Relaxed structures: PbCdSe2

In PbCdSe2, every Se atom was replaced by S or Te. Each began in the structure of PbCdSe2, and the atoms and the lattice relaxed within its symmetry.

PbCdS2 (Cm), unstable to distortion according to a learned potential, relaxed in r2SCAN+rVV10 (VASP):
{"group": "Cm", "cell": {"a": 11.81, "b": 3.926, "c": 4.087, "beta": 90.03}, "sites": [["Cd", "2a", 0.358, 0.5, 0.7482], ["Pb", "2a", 0.1264, 0, 0.2503], ["S", "2a", 0.1441, 0.5, 0.7508], ["S", "2a", 0.3715, 0, 0.2507]]}

PbCdS2 (started in Cm), unstable to distortion according to a learned potential, relaxed in LDA (SIESTA):
{"group": "Amm2", "cell": {"a": 4.107, "b": 3.828, "c": 11.333}, "sites": [["Cd", "2a", 0, 0, 0.8611], ["Pb", "2b", 0.5, 0, 0.1203], ["S", "2a", 0, 0, 0.6402], ["S", "2b", 0.5, 0, 0.3784]]}

PbCdTe2 (Cm), unstable to distortion according to a learned potential, relaxed in r2SCAN+rVV10 (VASP):
{"group": "Cm", "cell": {"a": 12.995, "b": 4.492, "c": 4.697, "beta": 90.47}, "sites": [["Cd", "2a", 0.3396, 0.5, 0.1314], ["Pb", "2a", 0.1428, 0, 0.7694], ["Te", "2a", 0.1363, 0.5, 0.3139], ["Te", "2a", 0.3813, 0, 0.7853]]}

PbCdTe2 (Cm), unstable to distortion according to a learned potential, relaxed in rev-vdW-DF2 (VASP):
{"group": "Cm", "cell": {"a": 12.915, "b": 4.495, "c": 4.679, "beta": 90.41}, "sites": [["Cd", "2a", 0.3417, 0.5, 0.1374], ["Pb", "2a", 0.1414, 0, 0.7752], ["Te", "2a", 0.1338, 0.5, 0.3096], ["Te", "2a", 0.3831, 0, 0.7778]]}

PbCdS2 (Cm), held on the lattice of PbCdSe2, relaxed in r2SCAN+rVV10 (VASP):
{"group": "Cm", "cell": {"a": 12.114, "b": 4.144, "c": 4.344, "beta": 90.54}, "sites": [["Cd", "2a", 0.3435, 0.5, 0.1292], ["Pb", "2a", 0.1373, 0, 0.7488], ["S", "2a", 0.1492, 0.5, 0.321], ["S", "2a", 0.37, 0, 0.8011]]}

PbCdS2 (Cm), held on the lattice of PbCdSe2, relaxed in rev-vdW-DF2 (VASP):
{"group": "Cm", "cell": {"a": 12.075, "b": 4.162, "c": 4.373, "beta": 90.6}, "sites": [["Cd", "2a", 0.3434, 0.5, 0.1286], ["Pb", "2a", 0.1369, 0, 0.7497], ["S", "2a", 0.1477, 0.5, 0.3191], ["S", "2a", 0.372, 0, 0.8025]]}

PbCdS2 (Cm), held on the lattice of PbCdSe2, relaxed in LDA (SIESTA):
{"group": "Cm", "cell": {"a": 11.703, "b": 3.998, "c": 4.269, "beta": 90.02}, "sites": [["Cd", "2a", 0.3489, 0.5, 0.8487], ["Pb", "2a", 0.1309, 0, 0.2371], ["S", "2a", 0.1436, 0.5, 0.7025], ["S", "2a", 0.3766, 0, 0.2118]]}
